ZrWO4 (P2/c)

ZrWO4 was built from HfTiO4 (P2/c; itself made from TiO2 by substitution) by replacing Hf by Zr, then replacing Ti by W.

How was it computed?
Structure relaxed by PBE in the program VASP. Relaxed separately: the machine-learned potential CHGNet 0.3.0.

Computing times, on virtual CPUs of a shared server
Method | k-points | One run
PBE (VASP) | 6×5×6 | 3.2 min on 2 CPUs
r2SCAN (VASP) | 6×5×6 | 4.3 min on 6 CPUs
CHGNet 0.3.0 | n/a | under 1 s on 1 CPU
One run is the wall time to compute the 12-atom cell from scratch, at fixed geometry with those k-points, plus any analysis of its bands, orbitals and charges, which differs between methods.

The density of states is a broadened average over interpolated bands, and can be 20% or more from the value at the Fermi level itself.

Where are the atoms?
The crystal is monoclinic, P2/c (No. 13), with a = 5.717 Å, b = 5.732 Å, c = 5.770 Å, β = 119.9°. Its sites are O 4g (0.279, 0.380, 0.316), 4g (0.197, 0.104, 0.653); W 2e (0, 0.139, 1/4); Zr 2f (1/2, 0.632, 1/4).

What is known of its stability?
At 0 K, CHGNet 0.3.0 finds no imaginary vibration at the zone centre.

What does the calculation predict?
Property | Method and value
Formation energy (eV/atom) | PBE gives −2.420
Volume per atom (Å³) | PBE gives 13.66, CHGNet 0.3.0 gives 14.43
Bulk modulus (GPa) | CHGNet 0.3.0 gives 135
Density of states within 0.4 eV of E_F (states/eV per atom) | PBE gives 0.61

It has no band gap in PBE, and the states at the Fermi level are mainly W d. Local-orbital PBEsol in the program SIESTA has no result, as its relaxation didn't settle in 14 steps.